In6Ga6S6TeSe5 (P31m)

This crystal was built from InGaSSe (P-6m2; itself made from InSe by substitution) by replacing 16.7% of the Se by Te in an ordered pattern.

Method
Structure relaxed by PBE+D3(BJ) in the program VASP. Also run on that structure: the hybrid HSE06 (VASP). Relaxed separately: the machine-learned potential PET-OMat-S+D3(BJ).

Computing times, on virtual CPUs of a shared server
Method | k-points | One run
PBE+D3(BJ) (VASP) | 4×4×1 | 5.3 min on 2 CPUs
HSE06 (VASP) | 2×2×1 | 8.2 min on 4 CPUs
PET-OMat-S+D3(BJ) | n/a | under 1 s on 1 CPU
One run is the wall time to compute the 24-atom cell from scratch, at fixed geometry with those k-points, plus any analysis of its bands, orbitals and charges, which differs between methods.

Spin-orbit coupling is left out of the properties listed below, though the crystal holds Te. The formation energy's elemental references include the S8 molecule.

Properties
Method | Band gap (eV) | Formation energy (eV/atom) | Volume per atom (Å³) | Bulk modulus (GPa)
PBE+D3(BJ) | 0.50 | −0.513 | 25.74 | n/a
HSE06 | 1.35 | n/a | n/a | n/a
PET-OMat-S+D3(BJ) | n/a | −0.519 | 25.78 | 29

In PBE+D3(BJ) the gap is direct in this ordered cell; the valence edge is mainly Se p and Te p; the conduction edge is mainly Ga s and S s.

Stability
At 0 K, PET-OMat-S+D3(BJ) finds no imaginary vibration at the zone centre.

Structure
{"space_group": "P31m (No. 157)", "abc_angstrom": [6.629, 6.629, 16.23], "angles": [90, 90, 120], "sites": [["S", "3c", 0, 0.3341, 0.1333], ["S", "3c", 0, 0.3331, 0.8622], ["Ga", "1a", 0, 0, 0.0732], ["Ga", "2b", 0.3333, 0.6667, 0.0733], ["Ga", "1a", 0, 0, 0.9219], ["Ga", "2b", 0.3333, 0.6667, 0.922], ["Te", "1a", 0, 0, 0.3173], ["Se", "2b", 0.3333, 0.6667, 0.3311], ["Se", "1a", 0, 0, 0.6744], ["Se", "2b", 0.3333, 0.6667, 0.676], ["In", "3c", 0, 0.6611, 0.4182], ["In", "3c", 0, 0.6651, 0.5891]]}